Relaxed structures: PbTi3O7

A uniaxial stress strained PbTi3O7 along [100]. Positive strain is tensile. The atoms and the rest of the lattice relaxed, so that the only stress is the imposed one.

PbTi3O7 (P21/m), -1% uniaxial strain along [100], relaxed in r2SCAN (VASP):
{"group": "P2_1/m", "cell": {"a": 6.545, "b": 3.825, "c": 10.792, "beta": 98.02}, "sites": [["O", "2e", 0.0435, 0.25, 0.3723], ["O", "2e", 0.1659, 0.25, 0.0552], ["O", "2e", 0.2493, 0.75, 0.8244], ["O", "2e", 0.2574, 0.25, 0.618], ["O", "2e", 0.3561, 0.75, 0.4796], ["O", "2e", 0.4319, 0.25, 0.2854], ["O", "2e", 0.4733, 0.75, 0.0733], ["Pb", "2e", 0.0066, 0.75, 0.1504], ["Ti", "2e", 0.2551, 0.75, 0.6557], ["Ti", "2e", 0.307, 0.25, 0.4363], ["Ti", "2e", 0.4496, 0.25, 0.101]]}

PbTi3O7 (P21/m), -1% uniaxial strain along [100], relaxed in PBEsol (Quantum ESPRESSO):
{"group": "P2_1/m", "cell": {"a": 6.526, "b": 3.805, "c": 10.738, "beta": 97.94}, "sites": [["O", "2e", 0.044, 0.25, 0.3713], ["O", "2e", 0.1657, 0.25, 0.0561], ["O", "2e", 0.2489, 0.75, 0.8249], ["O", "2e", 0.2562, 0.25, 0.6181], ["O", "2e", 0.3566, 0.75, 0.4793], ["O", "2e", 0.4323, 0.25, 0.2853], ["O", "2e", 0.4739, 0.75, 0.0737], ["Pb", "2e", 0.0056, 0.75, 0.1507], ["Ti", "2e", 0.255, 0.75, 0.6558], ["Ti", "2e", 0.3073, 0.25, 0.436], ["Ti", "2e", 0.4495, 0.25, 0.1009]]}

PbTi3O7 (P21/m), -2% uniaxial strain along [100], relaxed in r2SCAN (VASP):
{"group": "P2_1/m", "cell": {"a": 6.479, "b": 3.836, "c": 10.812, "beta": 97.84}, "sites": [["O", "2e", 0.0422, 0.25, 0.3736], ["O", "2e", 0.1642, 0.25, 0.0545], ["O", "2e", 0.2482, 0.75, 0.8248], ["O", "2e", 0.259, 0.25, 0.6191], ["O", "2e", 0.3558, 0.75, 0.4802], ["O", "2e", 0.4294, 0.25, 0.2851], ["O", "2e", 0.4727, 0.75, 0.0733], ["Pb", "2e", 0.0085, 0.75, 0.1507], ["Ti", "2e", 0.2571, 0.75, 0.6564], ["Ti", "2e", 0.3071, 0.25, 0.4377], ["Ti", "2e", 0.45, 0.25, 0.1004]]}

PbTi3O7 (P21/m), -2% uniaxial strain along [100], relaxed in PBEsol (Quantum ESPRESSO):
{"group": "P2_1/m", "cell": {"a": 6.46, "b": 3.816, "c": 10.758, "beta": 97.78}, "sites": [["O", "2e", 0.0427, 0.25, 0.3727], ["O", "2e", 0.1639, 0.25, 0.0553], ["O", "2e", 0.2478, 0.75, 0.8252], ["O", "2e", 0.258, 0.25, 0.6192], ["O", "2e", 0.3564, 0.75, 0.4799], ["O", "2e", 0.4296, 0.25, 0.2849], ["O", "2e", 0.4733, 0.75, 0.0737], ["Pb", "2e", 0.0075, 0.75, 0.1511], ["Ti", "2e", 0.2572, 0.75, 0.6565], ["Ti", "2e", 0.3074, 0.25, 0.4375], ["Ti", "2e", 0.4499, 0.25, 0.1003]]}

PbTi3O7 (P21/m), -3% uniaxial strain along [100], relaxed in r2SCAN (VASP):
{"group": "P2_1/m", "cell": {"a": 6.412, "b": 3.848, "c": 10.832, "beta": 97.65}, "sites": [["O", "2e", 0.0412, 0.25, 0.3748], ["O", "2e", 0.1625, 0.25, 0.0538], ["O", "2e", 0.2469, 0.75, 0.8252], ["O", "2e", 0.2604, 0.25, 0.6202], ["O", "2e", 0.3554, 0.75, 0.4808], ["O", "2e", 0.427, 0.25, 0.2848], ["O", "2e", 0.4721, 0.75, 0.0733], ["Pb", "2e", 0.0104, 0.75, 0.151], ["Ti", "2e", 0.2591, 0.75, 0.6572], ["Ti", "2e", 0.3072, 0.25, 0.4393], ["Ti", "2e", 0.4504, 0.25, 0.0999]]}

PbTi3O7 (P21/m), -3% uniaxial strain along [100], relaxed in PBEsol (Quantum ESPRESSO):
{"group": "P2_1/m", "cell": {"a": 6.394, "b": 3.828, "c": 10.776, "beta": 97.57}, "sites": [["O", "2e", 0.0415, 0.25, 0.3741], ["O", "2e", 0.1623, 0.25, 0.0545], ["O", "2e", 0.2465, 0.75, 0.8257], ["O", "2e", 0.2596, 0.25, 0.6205], ["O", "2e", 0.3558, 0.75, 0.4804], ["O", "2e", 0.427, 0.25, 0.2846], ["O", "2e", 0.4725, 0.75, 0.0737], ["Pb", "2e", 0.0097, 0.75, 0.1513], ["Ti", "2e", 0.2593, 0.75, 0.6573], ["Ti", "2e", 0.3074, 0.25, 0.439], ["Ti", "2e", 0.4504, 0.25, 0.0998]]}

PbTi3O7 (P21/m), -3% uniaxial strain along [100], other dimensions held, relaxed in r2SCAN (VASP):
{"group": "P2_1/m", "cell": {"a": 6.412, "b": 3.814, "c": 10.766, "beta": 97.94}, "sites": [["O", "2e", 0.0408, 0.25, 0.3747], ["O", "2e", 0.1615, 0.25, 0.0526], ["O", "2e", 0.2465, 0.75, 0.8261], ["O", "2e", 0.2609, 0.25, 0.6204], ["O", "2e", 0.356, 0.75, 0.4803], ["O", "2e", 0.4262, 0.25, 0.284], ["O", "2e", 0.4721, 0.75, 0.074], ["Pb", "2e", 0.0129, 0.75, 0.1524], ["Ti", "2e", 0.2588, 0.75, 0.6578], ["Ti", "2e", 0.3075, 0.25, 0.4386], ["Ti", "2e", 0.449, 0.25, 0.0998]]}

PbTi3O7 (P21/m), -3% uniaxial strain along [100], other dimensions held, relaxed in PBEsol (Quantum ESPRESSO):
{"group": "P2_1/m", "cell": {"a": 6.394, "b": 3.794, "c": 10.712, "beta": 97.87}, "sites": [["O", "2e", 0.0412, 0.25, 0.3737], ["O", "2e", 0.1612, 0.25, 0.0532], ["O", "2e", 0.246, 0.75, 0.8266], ["O", "2e", 0.2598, 0.25, 0.6206], ["O", "2e", 0.3565, 0.75, 0.4799], ["O", "2e", 0.4263, 0.25, 0.2837], ["O", "2e", 0.4725, 0.75, 0.0744], ["Pb", "2e", 0.0126, 0.75, 0.1528], ["Ti", "2e", 0.2589, 0.75, 0.6581], ["Ti", "2e", 0.3077, 0.25, 0.4383], ["Ti", "2e", 0.4489, 0.25, 0.0998]]}
